Relaxed structures: NbCoAl

Films of NbCoAl with (010) faces were cut to different thicknesses. Each has the bulk's composition, and bare surfaces. Indices refer to the conventional cell of the ordered crystal (Pnma). The in-plane lattice was held at the bulk's, and all atoms relaxed.

The (010) surface of NbCoAl (Pnma), 3.9 Å film, relaxed in r2SCAN:
12
Lattice="7.2476 0 0 0 6.1259 0 0 0 14.9349" pbc="T T F"
Al 3.236 0.931 6.261
Al 0.388 3.994 6.261
Co 0.782 1.5 6.57
Co 2.841 4.563 6.57
Nb 5.854 0.189 6.878
Nb 5.017 3.252 6.878
Nb 2.23 2.874 8.057
Nb 1.394 5.937 8.057
Co 4.406 1.563 8.365
Co 6.465 4.626 8.365
Al 6.859 2.132 8.674
Al 4.012 5.195 8.674

The (010) surface of NbCoAl (Pnma), 3.9 Å film, relaxed in PBEsol:
12
Lattice="7.2762 0 0 0 6.0293 0 0 0 14.9349" pbc="T T F"
Al 3.237 0.929 6.249
Al 0.401 3.944 6.249
Co 0.762 1.46 6.569
Co 2.876 4.475 6.569
Nb 5.872 0.194 6.875
Nb 5.043 3.209 6.875
Nb 2.233 2.821 8.06
Nb 1.405 5.835 8.06
Co 4.401 1.554 8.366
Co 6.514 4.569 8.366
Al 6.875 2.086 8.686
Al 4.039 5.1 8.686

The (010) surface of NbCoAl (Pnma), 5.8 Å film, relaxed in r2SCAN:
18
Lattice="7.2476 0 0 0 6.1259 0 0 0 16.8698" pbc="T T F"
Al 3.232 0.813 6.38
Al 0.391 3.876 6.38
Co 0.846 1.433 6.598
Co 2.778 4.496 6.598
Nb 6.011 0.172 6.739
Nb 4.86 3.235 6.739
Co 4.436 1.619 8.435
Al 6.83 2.237 8.435
Nb 2.313 2.91 8.435
Co 6.436 4.682 8.435
Al 4.041 5.3 8.435
Nb 1.311 5.973 8.435
Nb 6.011 0.172 10.131
Nb 4.86 3.235 10.131
Co 0.846 1.433 10.271
Co 2.778 4.496 10.271
Al 3.232 0.813 10.49
Al 0.391 3.876 10.49

The (010) surface of NbCoAl (Pnma), 5.8 Å film, relaxed in PBEsol:
18
Lattice="7.2762 0 0 0 6.0293 0 0 0 16.8698" pbc="T T F"
Al 3.239 0.816 6.367
Al 0.4 3.831 6.367
Co 0.851 1.394 6.607
Co 2.787 4.409 6.607
Nb 6.021 0.178 6.744
Nb 4.893 3.193 6.744
Co 4.463 1.596 8.435
Al 6.866 2.204 8.435
Nb 2.332 2.841 8.435
Co 6.451 4.611 8.435
Al 4.048 5.219 8.435
Nb 1.306 5.856 8.435
Nb 6.021 0.178 10.126
Nb 4.893 3.193 10.126
Co 0.851 1.394 10.263
Co 2.787 4.409 10.263
Al 3.239 0.816 10.503
Al 0.4 3.831 10.503
